CaPd2ZrSn2 (R3m)

This crystal was built from CaAu2ZrSn2 (R3m; itself made from TmAuSn by substitution) by replacing Au by Pd.

We optimised the atoms and lattice with plane-wave PBE in VASP, keeping the symmetry. For comparison we relaxed it with the machine-learned potential SevenNet-l3i5.

Computing times, on virtual CPUs of a shared server
Method | k-points | One run
PBE (VASP) | 9×9×9 | 4 min on 1 CPU
SevenNet-l3i5 | n/a | under 1 s on 1 CPU
One run is the wall time to compute the 6-atom cell from scratch, at fixed geometry with those k-points, plus any analysis of its bands, orbitals and charges, which differs between methods.

The density of states is a broadened average over interpolated bands, and can be 20% or more from the value at the Fermi level itself.

The crystal is trigonal (R3m). Its primitive cell in POSCAR format:
CaPd2ZrSn2
1.0
-2.3068 3.9955 0
2.3068 3.9955 0
-2.3068 -1.3318 -7.6852
Ca Zr Sn Pd
1 1 2 2
Direct
0.7463 0.5073 0.761
0.2526 0.4948 0.2422
0.9938 0.0125 0.0187
0.5032 0.9936 0.4904
0.6203 0.7594 0.1392
0.1338 0.7324 0.5986

At 0 K, SevenNet-l3i5 finds no imaginary vibration in a supercell of 48 atoms.

Formation energy (eV/atom): PBE gives −0.678, SevenNet-l3i5 gives −0.768
Volume per atom (Å³): PBE gives 23.61, SevenNet-l3i5 gives 23.73
Bulk modulus (GPa): SevenNet-l3i5 gives 78
Density of states at E_F (states/eV per atom): PBE gives 0.74

It has no band gap in PBE, and the states at the Fermi level are mainly Sn p, Pd d and Zr d.